Relaxed structures: CuAlSe2

In CuAlSe2, every Cu atom was replaced by Li or Au. Each began in the structure of CuAlSe2, and the atoms and the lattice relaxed within its symmetry.

CuAlSe2 (P-4m2), relaxed in r2SCAN+rVV10 (our DFT code):
{"group": "P-4m2", "cell": {"a": 3.868, "c": 5.69}, "sites": [["Al", "1b", 0.5, 0.5, 0], ["Cu", "1a", 0, 0, 0], ["Se", "2g", 0, 0.5, 0.2667]]}

CuAlSe2 (P-4m2), relaxed in rVV10 (VASP):
{"group": "P-4m2", "cell": {"a": 3.932, "c": 5.69}, "sites": [["Al", "1b", 0.5, 0.5, 0], ["Cu", "1a", 0, 0, 0], ["Se", "2g", 0, 0.5, 0.274]]}

CuAlSe2 (P-4m2), relaxed in LDA (GPAW):
{"group": "P-4m2", "cell": {"a": 3.815, "c": 5.491}, "sites": [["Al", "1b", 0.5, 0.5, 0], ["Cu", "1a", 0, 0, 0], ["Se", "2g", 0, 0.5, 0.2777]]}

CuAlSe2 (P-4m2), relaxed in rev-vdW-DF2 (CP2K):
{"group": "P-4m2", "cell": {"a": 3.895, "c": 5.675}, "sites": [["Al", "1b", 0.5, 0.5, 0], ["Cu", "1a", 0, 0, 0], ["Se", "2g", 0, 0.5, 0.2736]]}

LiAlSe2 (P-4m2), relaxed in r2SCAN+rVV10 (our DFT code):
{"group": "P-4m2", "cell": {"a": 4.039, "c": 5.498}, "sites": [["Al", "1b", 0.5, 0.5, 0], ["Li", "1a", 0, 0, 0], ["Se", "2g", 0, 0.5, 0.2531]]}

LiAlSe2 (P-4m2), relaxed in rVV10 (VASP):
{"group": "P-4m2", "cell": {"a": 4.097, "c": 5.454}, "sites": [["Al", "1b", 0.5, 0.5, 0], ["Li", "1a", 0, 0, 0], ["Se", "2g", 0, 0.5, 0.2609]]}

LiAlSe2 (P-4m2), relaxed in rev-vdW-DF2 (CP2K):
{"group": "P-4m2", "cell": {"a": 4.06, "c": 5.497}, "sites": [["Al", "1b", 0.5, 0.5, 0], ["Li", "1a", 0, 0, 0], ["Se", "2g", 0, 0.5, 0.2586]]}

AuAlSe2 (P-4m2), unstable to distortion according to a learned potential, relaxed in rVV10 (VASP):
{"group": "P-4m2", "cell": {"a": 4.08, "c": 5.676}, "sites": [["Al", "1b", 0.5, 0.5, 0], ["Au", "1a", 0, 0, 0], ["Se", "2g", 0, 0.5, 0.3011]]}

AuAlSe2 (P-4m2), unstable to distortion according to a learned potential, relaxed in LDA (GPAW):
{"group": "P-4m2", "cell": {"a": 3.962, "c": 5.446}, "sites": [["Al", "1b", 0.5, 0.5, 0], ["Au", "1a", 0, 0, 0], ["Se", "2g", 0, 0.5, 0.306]]}

AuAlSe2 (P-4m2), unstable to distortion according to a learned potential, relaxed in rev-vdW-DF2 (CP2K):
{"group": "P-4m2", "cell": {"a": 4.021, "c": 5.658}, "sites": [["Al", "1b", 0.5, 0.5, 0], ["Au", "1a", 0, 0, 0], ["Se", "2g", 0, 0.5, 0.2994]]}
